Relaxed structures: Zr3Sc2Zn

In Zr3Sc2Zn, every Zr atom was replaced by Nb, Hf or Ta. Each began in the structure of Zr3Sc2Zn, and the atoms and the lattice relaxed within its symmetry.

Zr3Sc2Zn (P4/mmm), relaxed in vdW-DF3-opt2 (Quantum ESPRESSO):
{"group": "P4/mmm", "cell": {"a": 3.154, "c": 12.799}, "sites": [["Sc", "2h", 0.5, 0.5, 0.1796], ["Zn", "1d", 0.5, 0.5, 0.5], ["Zr", "1a", 0, 0, 0], ["Zr", "2g", 0, 0, 0.3546]]}

Zr3Sc2Zn (P4/mmm), relaxed in r2SCAN+SOC (our DFT code):
{"group": "P4/mmm", "cell": {"a": 3.193, "c": 12.936}, "sites": [["Sc", "2h", 0.5, 0.5, 0.1809], ["Zn", "1d", 0.5, 0.5, 0.5], ["Zr", "1a", 0, 0, 0], ["Zr", "2g", 0, 0, 0.357]]}

Nb3Sc2Zn (P4/mmm), relaxed in PBEsol (our DFT code):
{"group": "P4/mmm", "cell": {"a": 2.827, "c": 13.646}, "sites": [["Nb", "1a", 0, 0, 0], ["Nb", "2g", 0, 0, 0.3549], ["Sc", "2h", 0.5, 0.5, 0.179], ["Zn", "1d", 0.5, 0.5, 0.5]]}

Nb3Sc2Zn (P4/mmm), relaxed in vdW-DF3-opt2 (Quantum ESPRESSO):
{"group": "P4/mmm", "cell": {"a": 2.839, "c": 13.678}, "sites": [["Nb", "1a", 0, 0, 0], ["Nb", "2g", 0, 0, 0.3544], ["Sc", "2h", 0.5, 0.5, 0.179], ["Zn", "1d", 0.5, 0.5, 0.5]]}

Nb3Sc2Zn (P4/mmm), relaxed in LDA (VASP):
{"group": "P4/mmm", "cell": {"a": 2.787, "c": 13.591}, "sites": [["Nb", "1a", 0, 0, 0], ["Nb", "2g", 0, 0, 0.3537], ["Sc", "2h", 0.5, 0.5, 0.1786], ["Zn", "1d", 0.5, 0.5, 0.5]]}

Nb3Sc2Zn (P4/mmm), relaxed in r2SCAN+SOC (our DFT code):
{"group": "P4/mmm", "cell": {"a": 2.86, "c": 13.801}, "sites": [["Nb", "1a", 0, 0, 0], ["Nb", "2g", 0, 0, 0.3573], ["Sc", "2h", 0.5, 0.5, 0.1798], ["Zn", "1d", 0.5, 0.5, 0.5]]}

Nb3Sc2Zn (P4/mmm), relaxed in HSE06 (our DFT code):
{"group": "P4/mmm", "cell": {"a": 2.852, "c": 13.904}, "sites": [["Nb", "1a", 0, 0, 0], ["Nb", "2g", 0, 0, 0.3564], ["Sc", "2h", 0.5, 0.5, 0.1811], ["Zn", "1d", 0.5, 0.5, 0.5]]}

Hf3Sc2Zn (P4/mmm), relaxed in PBEsol (our DFT code):
{"group": "P4/mmm", "cell": {"a": 3.11, "c": 12.734}, "sites": [["Hf", "1a", 0, 0, 0], ["Hf", "2g", 0, 0, 0.3551], ["Sc", "2h", 0.5, 0.5, 0.18], ["Zn", "1d", 0.5, 0.5, 0.5]]}

Hf3Sc2Zn (P4/mmm), relaxed in vdW-DF3-opt2 (Quantum ESPRESSO):
{"group": "P4/mmm", "cell": {"a": 3.115, "c": 12.753}, "sites": [["Hf", "1a", 0, 0, 0], ["Hf", "2g", 0, 0, 0.3544], ["Sc", "2h", 0.5, 0.5, 0.18], ["Zn", "1d", 0.5, 0.5, 0.5]]}

Hf3Sc2Zn (P4/mmm), relaxed in LDA (VASP):
{"group": "P4/mmm", "cell": {"a": 3.063, "c": 12.601}, "sites": [["Hf", "1a", 0, 0, 0], ["Hf", "2g", 0, 0, 0.3543], ["Sc", "2h", 0.5, 0.5, 0.1794], ["Zn", "1d", 0.5, 0.5, 0.5]]}

Hf3Sc2Zn (P4/mmm), relaxed in r2SCAN+SOC (our DFT code):
{"group": "P4/mmm", "cell": {"a": 3.157, "c": 12.834}, "sites": [["Hf", "1a", 0, 0, 0], ["Hf", "2g", 0, 0, 0.3575], ["Sc", "2h", 0.5, 0.5, 0.1817], ["Zn", "1d", 0.5, 0.5, 0.5]]}

Hf3Sc2Zn (P4/mmm), relaxed in HSE06 (our DFT code):
{"group": "P4/mmm", "cell": {"a": 3.181, "c": 12.944}, "sites": [["Hf", "1a", 0, 0, 0], ["Hf", "2g", 0, 0, 0.3556], ["Sc", "2h", 0.5, 0.5, 0.1822], ["Zn", "1d", 0.5, 0.5, 0.5]]}

Ta3Sc2Zn (P4/mmm), relaxed in PBEsol (our DFT code):
{"group": "P4/mmm", "cell": {"a": 2.839, "c": 13.533}, "sites": [["Sc", "2h", 0.5, 0.5, 0.179], ["Ta", "1a", 0, 0, 0], ["Ta", "2g", 0, 0, 0.356], ["Zn", "1d", 0.5, 0.5, 0.5]]}

Ta3Sc2Zn (P4/mmm), relaxed in vdW-DF3-opt2 (Quantum ESPRESSO):
{"group": "P4/mmm", "cell": {"a": 2.847, "c": 13.568}, "sites": [["Sc", "2h", 0.5, 0.5, 0.179], ["Ta", "1a", 0, 0, 0], ["Ta", "2g", 0, 0, 0.3553], ["Zn", "1d", 0.5, 0.5, 0.5]]}

Ta3Sc2Zn (P4/mmm), relaxed in LDA (VASP):
{"group": "P4/mmm", "cell": {"a": 2.804, "c": 13.466}, "sites": [["Sc", "2h", 0.5, 0.5, 0.1788], ["Ta", "1a", 0, 0, 0], ["Ta", "2g", 0, 0, 0.3553], ["Zn", "1d", 0.5, 0.5, 0.5]]}

Ta3Sc2Zn (P4/mmm), relaxed in r2SCAN+SOC (our DFT code):
{"group": "P4/mmm", "cell": {"a": 2.866, "c": 13.664}, "sites": [["Sc", "2h", 0.5, 0.5, 0.1794], ["Ta", "1a", 0, 0, 0], ["Ta", "2g", 0, 0, 0.3579], ["Zn", "1d", 0.5, 0.5, 0.5]]}

Ta3Sc2Zn (P4/mmm), relaxed in HSE06 (our DFT code):
{"group": "P4/mmm", "cell": {"a": 2.877, "c": 13.721}, "sites": [["Sc", "2h", 0.5, 0.5, 0.181], ["Ta", "1a", 0, 0, 0], ["Ta", "2g", 0, 0, 0.3577], ["Zn", "1d", 0.5, 0.5, 0.5]]}

Nb3Sc2Zn (P4/mmm), held on the lattice of Zr3Sc2Zn, relaxed in r2SCAN (our DFT code):
{"group": "P4/mmm", "cell": {"a": 3.192, "c": 12.938}, "sites": [["Nb", "1a", 0, 0, 0], ["Nb", "2g", 0, 0, 0.3587], ["Sc", "2h", 0.5, 0.5, 0.1822], ["Zn", "1d", 0.5, 0.5, 0.5]]}

Nb3Sc2Zn (P4/mmm), held on the lattice of Zr3Sc2Zn, relaxed in PBEsol (our DFT code):
{"group": "P4/mmm", "cell": {"a": 3.138, "c": 12.792}, "sites": [["Nb", "1a", 0, 0, 0], ["Nb", "2g", 0, 0, 0.358], ["Sc", "2h", 0.5, 0.5, 0.1809], ["Zn", "1d", 0.5, 0.5, 0.5]]}

Nb3Sc2Zn (P4/mmm), held on the lattice of Zr3Sc2Zn, relaxed in vdW-DF3-opt2 (Quantum ESPRESSO):
{"group": "P4/mmm", "cell": {"a": 3.153, "c": 12.805}, "sites": [["Nb", "1a", 0, 0, 0], ["Nb", "2g", 0, 0, 0.3569], ["Sc", "2h", 0.5, 0.5, 0.1805], ["Zn", "1d", 0.5, 0.5, 0.5]]}

Nb3Sc2Zn (P4/mmm), held on the lattice of Zr3Sc2Zn, relaxed in LDA (VASP):
{"group": "P4/mmm", "cell": {"a": 3.101, "c": 12.651}, "sites": [["Nb", "1a", 0, 0, 0], ["Nb", "2g", 0, 0, 0.3577], ["Sc", "2h", 0.5, 0.5, 0.1801], ["Zn", "1d", 0.5, 0.5, 0.5]]}

Nb3Sc2Zn (P4/mmm), held on the lattice of Zr3Sc2Zn, relaxed in r2SCAN+SOC (our DFT code):
{"group": "P4/mmm", "cell": {"a": 3.193, "c": 12.934}, "sites": [["Nb", "1a", 0, 0, 0], ["Nb", "2g", 0, 0, 0.3586], ["Sc", "2h", 0.5, 0.5, 0.1822], ["Zn", "1d", 0.5, 0.5, 0.5]]}

Nb3Sc2Zn (P4/mmm), held on the lattice of Zr3Sc2Zn, relaxed in HSE06 (our DFT code):
{"group": "P4/mmm", "cell": {"a": 3.21, "c": 12.916}, "sites": [["Nb", "1a", 0, 0, 0], ["Nb", "2g", 0, 0, 0.3556], ["Sc", "2h", 0.5, 0.5, 0.1827], ["Zn", "1d", 0.5, 0.5, 0.5]]}
